Relaxed structures: SrPb2Ti3O9

The amount of V in SrPb2Ti3O9 was varied, by putting it in place of one Ti atom (site 1 of 3) in cells of 60 and 30 atoms. In each cell the atoms and the lattice relaxed.

V substituting for Ti (site 1 of 3) in SrPb2Ti3O9 (P4mm), 8.33% V, spin-polarized, relaxed in PBE (VASP):
{"group": "I4mm", "cell": {"a": 7.698, "c": 27.419}, "sites": [["O", "2a", 0, 0, 0.0799], ["O", "2a", 0, 0, 0.2457], ["O", "2a", 0, 0, 0.4109], ["O", "2a", 0, 0, 0.5803], ["O", "2a", 0, 0, 0.746], ["O", "2a", 0, 0, 0.9138], ["O", "4b", 0, 0.5, 0.0793], ["O", "4b", 0, 0.5, 0.2462], ["O", "4b", 0, 0.5, 0.4137], ["O", "8d", 0, 0.2473, 0.3323], ["O", "8d", 0, 0.2494, 0.4983], ["O", "8d", 0, 0.2495, 0.9984], ["O", "8d", 0, 0.2499, 0.8317], ["O", "8d", 0, 0.2501, 0.6659], ["O", "8d", 0, 0.2503, 0.1658], ["Pb", "8c", 0.2474, 0.2474, 0.9385], ["Pb", "8c", 0.2498, 0.2498, 0.6059], ["Sr", "8c", 0.2491, 0.2491, 0.2736], ["Ti", "2a", 0, 0, 0.0153], ["Ti", "2a", 0, 0, 0.1815], ["Ti", "2a", 0, 0, 0.5156], ["Ti", "2a", 0, 0, 0.6819], ["Ti", "2a", 0, 0, 0.8485], ["Ti", "4b", 0, 0.5, 0.0147], ["Ti", "4b", 0, 0.5, 0.1819], ["Ti", "4b", 0, 0.5, 0.3489], ["V", "2a", 0, 0, 0.3494]]}

V substituting for Ti (site 1 of 3) in SrPb2Ti3O9 (P4mm), 16.7% V, spin-polarized, relaxed in PBE (VASP):
30
Lattice="-3.8436 3.8436 0 -3.8436 -3.8436 0 3.8436 0 13.7714" pbc="T T T"
Sr -3.844 0 0.657
Sr 0 0 0.657
O -3.822 -1.922 2.258
O -5.765 0.022 2.258
O -1.922 -0.022 2.258
O -3.866 1.922 2.258
V -1.922 -1.922 2.723
Ti -1.922 1.922 2.717
O -1.922 -1.922 4.414
O -1.922 1.922 4.49
Pb -3.844 0 5.205
Pb 0 0 5.205
O -3.836 -1.922 6.824
O -5.765 0.007 6.824
O -1.922 -0.007 6.824
O -3.851 1.922 6.824
Ti -1.922 -1.922 7.324
Ti -1.922 1.922 7.288
O -1.922 -1.922 9.094
O -1.922 1.922 9.06
Pb -3.844 0 9.825
Pb 0 0 9.825
O -0.001 -1.922 11.46
O -1.922 -0.001 11.46
O 1.922 0.001 11.46
O 0.001 1.922 11.46
Ti -1.922 -1.922 11.91
Ti -1.922 1.922 11.906
O -1.922 -1.922 13.677
O -1.922 1.922 13.665
